Relaxed structures: Na2Ba2UO2S4

One point defect at a time was put into Na2Ba2UO2S4: Ba vacancy; Ba interstitial. The perfect cell has 44 atoms. In each cell the atoms and the lattice relaxed.

A neutral Ba vacancy in Na2Ba2UO2S4 (P-1), 44-atom cell, relaxed in PBEsol:
43
Lattice="7.7927 -2.5616 6.3593 -7.5513 3.6852 6.2248 -3.5146 -8.3675 6.2743" pbc="T T T"
U -0.011 -0.083 0.096
S -1.082 -0.414 2.441
S 2.323 -2.024 3.921
S -0.662 -3.874 5.096
Na -2.081 -0.883 5.196
O 0.186 -0.823 5.959
U 1.168 -2.372 6.315
O -4.538 -3.969 6.502
O 2.223 -3.942 6.539
O -6.349 2.187 6.621
S -1.933 -6.638 7.359
S -3.875 -0.916 7.43
Na -2.343 -3.491 7.577
S 3.108 -1.034 7.567
Na -3.901 1.888 7.653
Na 4.21 -3.618 7.811
Ba -5.479 -5.702 8.323
Ba 1.069 -5.713 8.282
Ba -7.425 0.352 8.317
S -6.781 -2.778 8.583
S 0.092 -2.805 8.656
S -3.348 -4.33 10.09
S 3.354 -4.641 10.271
Ba -2.423 -7.445 10.442
Ba -4.473 -1.414 10.426
Ba 2.222 -1.609 10.553
Ba 4.399 -7.678 10.783
Na -0.863 -3.781 11.107
Na 1.001 -9.157 11.235
Na -7.676 -3.53 11.184
S 0.323 -6.397 11.322
S -6.18 -6.277 11.346
S -1.692 -1.17 11.978
O -5.557 -3.228 12.179
O 3.027 -9.626 12.347
O 1.107 -3.408 12.307
U -4.388 -4.694 12.447
U 2.164 -4.969 12.585
O -3.118 -6.029 12.683
S -2.474 -2.621 13.329
Na -1.307 -6.756 13.969
S -5.241 -4.851 14.891
S -2.317 -7.029 16.591

A neutral Ba vacancy in Na2Ba2UO2S4 (P-1), 44-atom cell, relaxed in r2SCAN:
43
Lattice="7.8381 -2.538 6.4179 -7.5843 3.7059 6.2908 -3.5827 -8.4785 6.3148" pbc="T T T"
U -0.007 -0.069 0.089
S -1.101 -0.403 2.454
S 2.362 -2.03 3.961
S -0.679 -3.903 5.152
Na -2.096 -0.904 5.237
O 0.177 -0.847 6.009
U 1.164 -2.381 6.375
O -4.589 -3.998 6.56
O 2.217 -3.941 6.612
O -6.403 2.212 6.677
S -1.966 -6.74 7.398
S -3.909 -0.937 7.479
Na -2.388 -3.531 7.645
S 3.127 -1.012 7.615
Na -3.883 1.877 7.748
Na 4.227 -3.632 7.877
Ba -5.558 -5.774 8.39
Ba 1.038 -5.755 8.35
Ba -7.471 0.348 8.402
S -6.87 -2.826 8.655
S 0.05 -2.813 8.728
S -3.378 -4.394 10.186
S 3.366 -4.645 10.359
Ba -2.468 -7.537 10.528
Ba -4.509 -1.439 10.521
Ba 2.225 -1.596 10.639
Ba 4.406 -7.711 10.853
Na -0.886 -3.789 11.206
Na 0.972 -9.243 11.323
Na -7.731 -3.624 11.283
S 0.3 -6.446 11.44
S -6.26 -6.357 11.464
S -1.716 -1.179 12.095
O -5.604 -3.297 12.286
O 3.016 -9.704 12.44
O 1.098 -3.438 12.41
U -4.446 -4.76 12.562
U 2.156 -4.987 12.695
O -3.184 -6.088 12.812
S -2.502 -2.628 13.449
Na -1.343 -6.811 14.086
S -5.318 -4.92 15.021
S -2.349 -7.082 16.734

A neutral Ba interstitial in Na2Ba2UO2S4 (P-1), 44-atom cell, spin-polarized, relaxed in PBEsol:
45
Lattice="7.7979 -2.5626 6.2733 -7.7202 3.5992 6.3075 -3.747 -8.5524 6.3999" pbc="T T T"
S -1.136 -0.362 2.245
S 2.152 -2.093 3.793
Na -2.171 -1.113 4.815
S -0.826 -3.927 4.988
O 0.068 -0.832 5.995
U 1.109 -2.435 6.207
O -6.733 2.006 6.411
O -4.804 -4.095 6.48
O 2.081 -4.065 6.451
S -3.97 -1.099 7.416
S -1.838 -7.071 7.467
Ba -2.486 -3.956 7.532
Na 4.248 -3.876 7.505
S 3.125 -1.224 7.485
Na -4.57 2.398 7.567
Ba -1.18 0.3 8.168
Ba 1.033 -5.863 8.264
Ba -7.787 0.299 8.297
Ba -5.8 -5.885 8.373
S -7.113 -2.918 8.565
S 0.009 -2.727 8.622
S 3.159 -4.696 10.172
S -3.438 -4.514 10.285
Ba 4.092 -7.759 10.387
Ba -2.734 -7.686 10.497
Ba 2.271 -1.703 10.528
Ba -4.798 -1.598 10.496
Na -1.236 -2.707 11.029
Na -8.045 -3.477 11.231
S -2.013 -0.186 11.197
Na 0.81 -9.659 11.253
S 0.139 -6.73 11.282
S -6.358 -6.703 11.463
O 0.704 -3.566 12.211
O -5.906 -3.482 12.232
O 3.019 -9.484 12.314
U 1.892 -5.091 12.47
Na -1.403 -4.963 12.602
U -4.706 -4.938 12.604
O -3.41 -6.346 12.933
S -3.017 -3.135 13.717
Na -1.425 -7.263 14.053
S -5.867 -5.299 14.961
S -2.579 -7.21 16.469
U -3.715 -7.503 18.837
